Computed properties of FePt3B4 (Pmm2)

This crystal was derived from FeNi3B4 (Pmm2; itself made from NiB by substitution) by replacing Ni by Pt.

How was it computed?
PBEsol: plane-wave DFT (VASP), gave the structure
MACE-MPA-0: machine-learned potential, relaxed for itself

Computing times, on virtual CPUs of a shared Intel Xeon server
Method | k-points | One run
PBEsol (VASP) | 12×12×5 | not given
TM (VASP) | 12×12×5 | not given
r2SCAN (GPAW) | 12×12×5 | 6.1 min on 8 CPUs
MACE-MPA-0 | n/a | under 1 s on 1 CPU
PBEsol+DMFT (w2dynamics) | 14×12×6 | not given
One run is the wall time to compute the 8-atom cell from scratch, at fixed geometry with those k-points, plus any analysis of its bands, orbitals and charges, which differs between methods. DMFT's k-points and times are for primitive cells, which can have fewer atoms, and one run covers its bands and all the iterations of its loop.

A machine-learned potential finds that this structure, once disturbed, distorts and gains at least 91 meV per atom. The anisotropy is the energy with the spins across an axis, as a mean over such directions, less that with them along it. Here that axis is the orthorhombic axis of 7.55 Å. It is the spin-orbit part alone, with no dipolar or shape energy, for a perfectly ordered crystal at 0 K, from the magnetic force theorem on a finer k-mesh than the one listed (in the first method, 20×20×9). In tests on 17 metals, PBEsol gave the measured sign for 16, but came within a factor of two for only 10. Bulk FePt3B4 was computed with parallel spins. At its relaxed geometry under PBEsol, the lower of two antiparallel starts ends within 15 meV per magnetic atom, so the true order is left open.

What does the calculation predict?
Property | PBEsol | MACE-MPA-0
Formation energy (eV/atom) | −0.044 | 0.107
Spin moment per atom (μB) | 0.10 | n/a
Volume per atom (Å³) | 9.88 | 10.43
Magnetocrystalline anisotropy (positive for an easy axis), in meV/atom | −0.125 | n/a

It has no band gap in PBEsol, and the states at the Fermi level are mainly Fe d and Pt d. LDA in the program GPAW has no result, as it didn't converge within the allowed steps. Dynamical mean-field theory (PBEsol+DMFT in w2dynamics; U = 6.6 eV and J = 0.82 eV on Fe d) describes the paramagnet at 600 K. Such results depend on U and J. The paramagnet is a metal whose quasiparticles are damped, so its mass enhancement is rough. It has a mass enhancement of 1.6 and no large unscreened d moment.

What is known of its stability?
At 0 K, MACE-MPA-0 finds it unstable, with imaginary vibration at the zone centre (down to 166i cm⁻¹).

Where are the atoms?
The crystal is orthorhombic (Pmm2). Its primitive cell in extended XYZ format, in Å:
8
Lattice="3.2793 0 0 0 3.1924 0 0 0 7.5469" pbc="T T T"
B 1.64 0 7.22
B 1.64 1.596 0.516
B 0 0 3.141
B 0 1.596 4.241
Fe 0 0 1.068
Pt 1.64 0 4.938
Pt 1.64 1.596 2.589
Pt 0 1.596 6.476